Crystal record: AgCuMgSiS4 (I-4)

AgCuMgSiS4 was built from AgCuHgSiS4 (I-4) by replacing Hg by Mg.

HSE06: hybrid DFT (VASP), gave the structure
r2SCAN: meta-GGA DFT (VASP), relaxed for itself
PET-OMAD-S+D3(BJ): machine-learned potential, relaxed for itself

Computing times, on virtual CPUs of a shared Intel Xeon server
Method | k-points | One run
HSE06 (VASP) | 4×4×4 | not given
r2SCAN (VASP) | 6×6×6 | not given
revTPSS (VASP) | 6×6×6 | not given
TASK (GPAW) | 6×6×6 | 5.1 min on 2 CPUs
r2SCAN50 (VASP) | 3×3×3 | not given
PET-OMAD-S+D3(BJ) | n/a | under 1 s on 1 CPU
One run is the wall time to compute the 8-atom cell from scratch, at fixed geometry with those k-points, plus any analysis of its bands, orbitals and charges, which differs between methods. Semilocal runs correct the energies, forces and stresses of HSE06 (VASP) for a coarse k-mesh, and a single run's time leaves them out.

The formation energy's elemental references include the S8 molecule.

Tetragonal, I-4 (No. 82), with a = 5.471 Å, c = 10.821 Å
Si 2c (0, 1/2, 1/4)
S 8g (0.207, 0.261, 0.3655)
Cu 2b (0, 0, 1/2)
Ag 2a (0, 0, 0)
Mg 2d (1/2, 0, 1/4)

Mg has 4 S at 2.48 Å; Si has 4 S at 2.14 Å; Cu has 4 S at 2.33 Å.

At 0 K, PET-OMAD-S+D3(BJ) finds no imaginary vibration in a supercell of 64 atoms.

Property | HSE06 | r2SCAN | PET-OMAD-S+D3(BJ)
Band gap (eV) | 2.77 | 1.94 | n/a
Formation energy (eV/atom) | −0.787 | −0.809 | −0.759
Volume per atom (Å³) | 20.25 | 19.99 | 18.97
Bulk modulus (GPa) | n/a | n/a | 81
Harmonic-mean electron mass (m_e) | n/a | 0.256 | n/a
Harmonic-mean hole mass (m_e) | n/a | 0.74 | n/a

In HSE06 the gap is direct; the valence edge is mainly S p and Cu d. r2SCAN50 typically makes a semiconductor's gap 2.2 eV too wide. The hybrid r2SCAN50 in the program VASP disagrees on the band gap, giving 5.50 eV. TASK in the program GPAW disagrees on the harmonic-mean hole mass, giving 0.99 m_e.